Relaxed structures: RbCrC2O6

One point defect at a time was put into RbCrC2O6: C vacancy; Cr vacancy; C interstitial. The perfect cell has 40 atoms. Its lattice was held, and the atoms relaxed.

RbCrC2O6 (R-3), spin-polarized, relaxed in r2SCAN:
{"group": "R-3", "cell": {"a": 4.796, "c": 19.261}, "sites": [["C", "6c", 0, 0, 0.2233], ["Cr", "3b", 0, 0, 0.5], ["O", "18f", 0.0437, 0.4283, 0.8922], ["Rb", "3a", 0, 0, 0]]}

A neutral C vacancy in RbCrC2O6 (R-3), 40-atom cell, spin-polarized, relaxed in r2SCAN:
{"group": "R3", "cell": {"a": 9.591, "c": 19.261}, "sites": [["C", "3a", 0, 0, 0.7256], ["C", "9b", 0.0022, 0.4992, 0.2794], ["C", "9b", 0.1626, 0.3342, 0.0549], ["Cr", "3a", 0, 0, 0.999], ["Cr", "9b", 0.0111, 0.5102, 0.9957], ["O", "9b", 0.0213, 0.3106, 0.6084], ["O", "9b", 0.026, 0.8193, 0.6138], ["O", "9b", 0.0452, 0.1892, 0.0573], ["O", "9b", 0.0538, 0.8676, 0.272], ["O", "9b", 0.0541, 0.6919, 0.0571], ["O", "9b", 0.1354, 0.4528, 0.058], ["O", "9b", 0.1488, 0.0371, 0.7274], ["O", "9b", 0.1878, 0.7138, 0.6092], ["Rb", "3a", 0, 0, 0.4997], ["Rb", "9b", 0.1685, 0.8304, 0.833]]}

A neutral C vacancy in RbCrC2O6 (R-3), 40-atom cell, spin-polarized, relaxed in PBEsol:
{"group": "R3", "cell": {"a": 9.57, "c": 19.107}, "sites": [["C", "3a", 0, 0, 0.7254], ["C", "9b", 0.0017, 0.4997, 0.2791], ["C", "9b", 0.1644, 0.3344, 0.0548], ["Cr", "3a", 0, 0, 0.9992], ["Cr", "9b", 0.0103, 0.5091, 0.9957], ["O", "9b", 0.0215, 0.3115, 0.609], ["O", "9b", 0.0249, 0.8183, 0.6124], ["O", "9b", 0.0456, 0.1887, 0.0574], ["O", "9b", 0.0504, 0.6895, 0.057], ["O", "9b", 0.0533, 0.8696, 0.2732], ["O", "9b", 0.1385, 0.4541, 0.0577], ["O", "9b", 0.1498, 0.0383, 0.7274], ["O", "9b", 0.1877, 0.7122, 0.6091], ["Rb", "3a", 0, 0, 0.4991], ["Rb", "9b", 0.1698, 0.8295, 0.8336]]}

A neutral C vacancy in RbCrC2O6 (R-3), 40-atom cell, spin-polarized, relaxed in r2SCAN+rVV10:
{"group": "R3", "cell": {"a": 9.555, "c": 19.056}, "sites": [["C", "3a", 0, 0, 0.7262], ["C", "9b", 0.0023, 0.4993, 0.2788], ["C", "9b", 0.1625, 0.3341, 0.0554], ["Cr", "3a", 0, 0, 0.9987], ["Cr", "9b", 0.0114, 0.5103, 0.9956], ["O", "9b", 0.0211, 0.3111, 0.6079], ["O", "9b", 0.0256, 0.8198, 0.6134], ["O", "9b", 0.0442, 0.1888, 0.0576], ["O", "9b", 0.0528, 0.868, 0.2716], ["O", "9b", 0.0532, 0.6917, 0.0577], ["O", "9b", 0.1358, 0.4535, 0.0588], ["O", "9b", 0.1492, 0.0367, 0.728], ["O", "9b", 0.1871, 0.7129, 0.6084], ["Rb", "3a", 0, 0, 0.4998], ["Rb", "9b", 0.1686, 0.8302, 0.833]]}

A neutral Cr vacancy in RbCrC2O6 (R-3), 40-atom cell, spin-polarized, relaxed in r2SCAN:
{"group": "R-3", "cell": {"a": 9.591, "c": 19.261}, "sites": [["C", "6c", 0, 0, 0.278], ["C", "18f", 0.0021, 0.4992, 0.2709], ["Cr", "9e", 0, 0.5, 0], ["O", "18f", 0.0121, 0.2879, 0.6048], ["O", "18f", 0.0151, 0.7991, 0.6119], ["O", "18f", 0.024, 0.8798, 0.2761], ["O", "18f", 0.0654, 0.1991, 0.0783], ["Rb", "3b", 0, 0, 0.5], ["Rb", "9d", 0, 0.5, 0.5]]}

A neutral Cr vacancy in RbCrC2O6 (R-3), 40-atom cell, spin-polarized, relaxed in PBEsol:
{"group": "R-3", "cell": {"a": 9.57, "c": 19.107}, "sites": [["C", "6c", 0, 0, 0.2791], ["C", "18f", 0.0024, 0.4981, 0.269], ["Cr", "9e", 0, 0.5, 0], ["O", "18f", 0.0081, 0.2829, 0.6041], ["O", "18f", 0.0152, 0.797, 0.6123], ["O", "18f", 0.0227, 0.8783, 0.2772], ["O", "18f", 0.0716, 0.1996, 0.0837], ["Rb", "3b", 0, 0, 0.5], ["Rb", "9d", 0, 0.5, 0.5]]}

A neutral Cr vacancy in RbCrC2O6 (R-3), 40-atom cell, spin-polarized, relaxed in r2SCAN+rVV10:
{"group": "R-3", "cell": {"a": 9.555, "c": 19.056}, "sites": [["C", "6c", 0, 0, 0.2775], ["C", "18f", 0.0008, 0.4987, 0.2713], ["Cr", "9e", 0, 0.5, 0], ["O", "18f", 0.0122, 0.2892, 0.6043], ["O", "18f", 0.015, 0.7994, 0.6113], ["O", "18f", 0.0234, 0.8789, 0.2756], ["O", "18f", 0.063, 0.1966, 0.0763], ["Rb", "3b", 0, 0, 0.5], ["Rb", "9d", 0, 0.5, 0.5]]}

A neutral C interstitial in RbCrC2O6 (R-3), 40-atom cell, spin-polarized, relaxed in r2SCAN:
41
Lattice="4.7957 -2.7688 6.4204 0 5.5376 6.4204 -4.7957 -2.7688 6.4204" pbc="T T T"
Cr -2.422 -1.405 3.273
C -0.014 0.005 4.326
O 0.432 1.209 4.344
O 0.809 -0.98 4.365
O -1.28 -0.211 4.399
Rb -0.35 -2.672 6.37
Rb 2.347 1.368 6.444
O 2.135 -3.05 7.096
C 2.17 -2.732 8.285
O -2.842 -2.543 8.524
C 2.455 -1.269 8.504
O 3.701 -1.061 8.463
O -0.427 1.563 8.549
O 1.284 2.991 8.512
C -2.391 -1.342 8.596
O -1.12 -1.143 8.576
O 1.583 -0.375 8.589
O -3.194 -0.343 8.555
C 0.02 2.771 8.599
O -0.797 3.749 8.603
Cr -2.396 -4.131 9.652
Cr -4.79 0.042 9.678
Cr -0.015 0.032 9.72
C 2.396 1.419 10.741
O 2.879 2.601 10.718
O 0.795 -3.745 10.798
O -1.278 -2.946 10.798
C -0.012 -2.75 10.762
O 0.463 -1.555 10.801
O -1.59 0.338 10.835
O 3.197 0.409 10.784
O 1.126 1.224 10.819
C -2.423 1.32 10.809
O -2.009 2.516 10.833
O -3.685 1.08 10.898
Rb -4.736 2.751 12.828
Rb 2.387 -1.255 12.896
O -0.801 1.02 14.938
O -0.494 -1.189 14.95
C -0.016 0.004 15.016
O 1.251 0.155 15.055

A neutral C interstitial in RbCrC2O6 (R-3), 40-atom cell, spin-polarized, relaxed in PBEsol:
41
Lattice="4.7851 -2.7627 6.3689 0 5.5253 6.3689 -4.7851 -2.7627 6.3689" pbc="T T T"
Cr -2.414 -1.392 3.252
O 0.805 -0.985 4.323
C -0.013 0.01 4.288
O 0.442 1.214 4.31
O -1.286 -0.199 4.364
Rb -0.331 -2.665 6.316
Rb 2.346 1.365 6.395
C 2.173 -2.743 8.224
C 2.452 -1.28 8.448
O 3.704 -1.07 8.404
O 1.287 2.978 8.443
O -2.85 -2.542 8.455
C -2.388 -1.34 8.527
O -1.111 -1.149 8.506
O 1.582 -0.378 8.535
O -3.187 -0.332 8.488
O -0.438 1.554 8.479
C 0.017 2.763 8.535
O -0.796 3.751 8.549
Cr -2.394 -4.12 9.57
Cr -4.779 0.042 9.599
Cr -0.015 0.028 9.636
C 2.389 1.416 10.647
O 2.877 2.602 10.623
O 0.794 -3.742 10.704
O -1.286 -2.937 10.707
C -0.016 -2.741 10.673
O 0.462 -1.544 10.719
O -1.59 0.326 10.738
O 3.192 0.402 10.696
O 1.115 1.223 10.722
C -2.417 1.319 10.721
O -3.685 1.087 10.809
O -1.996 2.517 10.753
Rb -4.737 2.746 12.722
Rb 2.375 -1.245 12.795
O 2.133 2.465 13.397
O -0.493 -1.188 14.83
O -0.801 1.028 14.818
C -0.014 0.009 14.901
O 1.258 0.161 14.945

A neutral C interstitial in RbCrC2O6 (R-3), 40-atom cell, spin-polarized, relaxed in r2SCAN+rVV10:
41
Lattice="4.7773 -2.7581 6.3518 0 5.5163 6.3518 -4.7773 -2.7581 6.3518" pbc="T T T"
Cr -2.415 -1.399 3.241
O 0.806 -0.984 4.334
C -0.014 0.004 4.291
O 0.436 1.205 4.3
O -1.281 -0.207 4.366
Rb -0.354 -2.657 6.309
Rb 2.328 1.359 6.377
C 2.155 -2.726 8.182
O -2.838 -2.532 8.427
C 2.443 -1.266 8.398
O 3.69 -1.063 8.353
O 1.286 2.978 8.411
C -2.381 -1.334 8.497
O -1.109 -1.141 8.483
O 1.577 -0.366 8.489
O -3.179 -0.331 8.451
O -0.431 1.558 8.45
C 0.021 2.763 8.499
O -0.791 3.745 8.505
Cr -2.385 -4.113 9.551
Cr -0.012 0.035 9.621
C 2.389 1.416 10.635
O 2.884 2.592 10.608
O 0.79 -3.739 10.699
O -1.277 -2.927 10.696
C -0.01 -2.738 10.662
O 0.472 -1.547 10.699
O -1.586 0.328 10.733
O 3.18 0.398 10.673
O 1.118 1.233 10.717
C -2.416 1.311 10.703
O -1.998 2.506 10.719
O -3.678 1.076 10.792
Rb -4.713 2.737 12.698
Rb 2.382 -1.251 12.76
O 2.128 2.465 13.347
O -0.502 -1.185 14.773
C -0.017 0.004 14.844
O -0.794 1.026 14.768
O 1.251 0.145 14.889
Cr 0.002 -2.716 15.92
